Crystal record: CrNbO4 (Pmn21)

The starting structure is that of MnO2 (Pnma), with Mn replaced by equal parts of Cr and Nb in one ordered arrangement.

Method
Structure relaxed by PBEsol in a DFT program. Relaxed separately: the machine-learned potential PET-OMat-S.

Computing times, on virtual CPUs of a shared Intel Xeon (Granite Rapids) server
Method | k-points | One run
PBEsol | 10×3×7 | 2.6 min on 2 CPUs
r2SCAN | 10×3×7 | 3.8 min on 2 CPUs
HSEsol | 6×2×4 | 2.7 min on 8 CPUs
PET-OMat-S | n/a | under 1 s on 1 CPU
One run is the wall time to compute the 12-atom cell from scratch, at fixed geometry with those k-points, plus any analysis of its bands, orbitals and charges, which differs between methods.

PBEsol often misses the gap of magnetic compounds like this one. Bulk CrNbO4 was computed with parallel spins. At its relaxed geometry under PBEsol, the lower of two antiparallel starts ends within 15 meV per magnetic atom, so the true order is left open.

Structure
The crystal is orthorhombic (Pmn21). Its primitive cell in POSCAR format:
CrNbO4
1.0
3.033 0 0
0 9.7862 0
0 0 4.6778
O Cr Nb
8 2 2
Direct
0.5 0.9676 0.6941
0 0.5334 0.3012
0 0.0324 0.1941
0.5 0.4666 0.8012
0.5 0.7947 0.2962
0 0.7111 0.717
0.5 0.2889 0.217
0 0.2053 0.7962
0.5 0.0974 0.9828
0 0.9026 0.4828
0 0.3686 0.0086
0.5 0.6314 0.5086

Nb has 6 O at 1.88 to 2.12 Å; Cr has 6 O at 1.85 to 2.17 Å.

Properties
Property | PBEsol | PET-OMat-S
Formation energy (eV/atom) | −2.268 | n/a
Spin moment per atom (μB) | 0.50 | n/a
Volume per atom (Å³) | 11.57 | 12.62
Bulk modulus (GPa) | 90 | 92
Shear modulus (GPa) | 56 | 56
Highest TO phonon at Γ (cm⁻¹) | 683 | 762

It has no band gap in PBEsol.

Experiment
A sample of this composition has been made, with a cell that fits P42/mnm (quoted by Hiroi, 2015).

Stability
At 0 K, PBEsol finds no imaginary vibration at the zone centre.